Relaxed structures: SnS2

Shear strain was applied to SnS2 between [11-20] and [1-100]. The strain is the decrease of the right angle between them, in hundredths of a radian. Only the atoms relaxed in the strained cells.

SnS2 (P-3m1), relaxed in vdW-DF-C09 (SIESTA):
{"group": "P-3m1", "cell": {"a": 3.703, "c": 5.664}, "sites": [["S", "2d", "1/3", "2/3", 0.2642], ["Sn", "1a", 0, 0, 0]]}

SnS2 (P-3m1), +1.5% shear strain between [11-20] and [1-100], relaxed in r2SCAN+D3(BJ) (VASP):
{"group": "P-1", "cell": {"a": 3.635, "b": 3.658, "c": 5.945, "alpha": 90.0, "beta": 90.0, "gamma": 119.35}, "sites": [["S", "2i", 0.3334, 0.6664, 0.754], ["Sn", "1a", 0, 0, 0]]}

SnS2 (P-3m1), +1.5% shear strain between [11-20] and [1-100], relaxed in rev-vdW-DF2 (Quantum ESPRESSO):
{"group": "P-1", "cell": {"a": 3.667, "b": 3.691, "c": 5.87, "alpha": 90.0, "beta": 90.0, "gamma": 119.35}, "sites": [["S", "2i", 0.3334, 0.6663, 0.7472], ["Sn", "1a", 0, 0, 0]]}

SnS2 (P-3m1), +1.5% shear strain between [11-20] and [1-100], relaxed in vdW-DF-C09 (SIESTA):
{"group": "P-1", "cell": {"a": 3.679, "b": 3.703, "c": 5.663, "alpha": 90.0, "beta": 90.0, "gamma": 119.35}, "sites": [["S", "2i", 0.3333, 0.666, 0.7357], ["Sn", "1a", 0, 0, 0]]}

SnS2 (P-3m1), +3% shear strain between [11-20] and [1-100], relaxed in r2SCAN+D3(BJ) (VASP):
{"group": "P-1", "cell": {"a": 3.611, "b": 3.659, "c": 5.945, "alpha": 90.0, "beta": 90.0, "gamma": 118.71}, "sites": [["S", "2i", 0.3335, 0.6662, 0.754], ["Sn", "1a", 0, 0, 0]]}

SnS2 (P-3m1), +3% shear strain between [11-20] and [1-100], relaxed in rev-vdW-DF2 (Quantum ESPRESSO):
{"group": "P-1", "cell": {"a": 3.643, "b": 3.691, "c": 5.87, "alpha": 90.0, "beta": 90.0, "gamma": 118.71}, "sites": [["S", "2i", 0.3335, 0.666, 0.7472], ["Sn", "1a", 0, 0, 0]]}

SnS2 (P-3m1), +3% shear strain between [11-20] and [1-100], relaxed in vdW-DF-C09 (SIESTA):
{"group": "P-1", "cell": {"a": 3.655, "b": 3.704, "c": 5.663, "alpha": 90.0, "beta": 90.0, "gamma": 118.71}, "sites": [["S", "2i", 0.3335, 0.6654, 0.7357], ["Sn", "1a", 0, 0, 0]]}

SnS2 (P-3m1), +4.5% shear strain between [11-20] and [1-100], relaxed in r2SCAN+D3(BJ) (VASP):
{"group": "P-1", "cell": {"a": 3.587, "b": 3.659, "c": 5.945, "alpha": 90.0, "beta": 90.0, "gamma": 118.05}, "sites": [["S", "2i", 0.3337, 0.6661, 0.754], ["Sn", "1a", 0, 0, 0]]}

SnS2 (P-3m1), +4.5% shear strain between [11-20] and [1-100], relaxed in rev-vdW-DF2 (Quantum ESPRESSO):
{"group": "P-1", "cell": {"a": 3.619, "b": 3.692, "c": 5.87, "alpha": 90.0, "beta": 90.0, "gamma": 118.05}, "sites": [["S", "2i", 0.3337, 0.6657, 0.7471], ["Sn", "1a", 0, 0, 0]]}

SnS2 (P-3m1), +4.5% shear strain between [11-20] and [1-100], relaxed in r2SCAN+rVV10 (VASP):
{"group": "P-1", "cell": {"a": 3.586, "b": 3.658, "c": 5.965, "alpha": 90.0, "beta": 90.0, "gamma": 118.05}, "sites": [["S", "2i", 0.3337, 0.6658, 0.7544], ["Sn", "1a", 0, 0, 0]]}

SnS2 (P-3m1), +4.5% shear strain between [11-20] and [1-100], relaxed in vdW-DF-C09 (SIESTA):
{"group": "P-1", "cell": {"a": 3.631, "b": 3.704, "c": 5.663, "alpha": 90.0, "beta": 90.0, "gamma": 118.05}, "sites": [["S", "2i", 0.3336, 0.6647, 0.7357], ["Sn", "1a", 0, 0, 0]]}
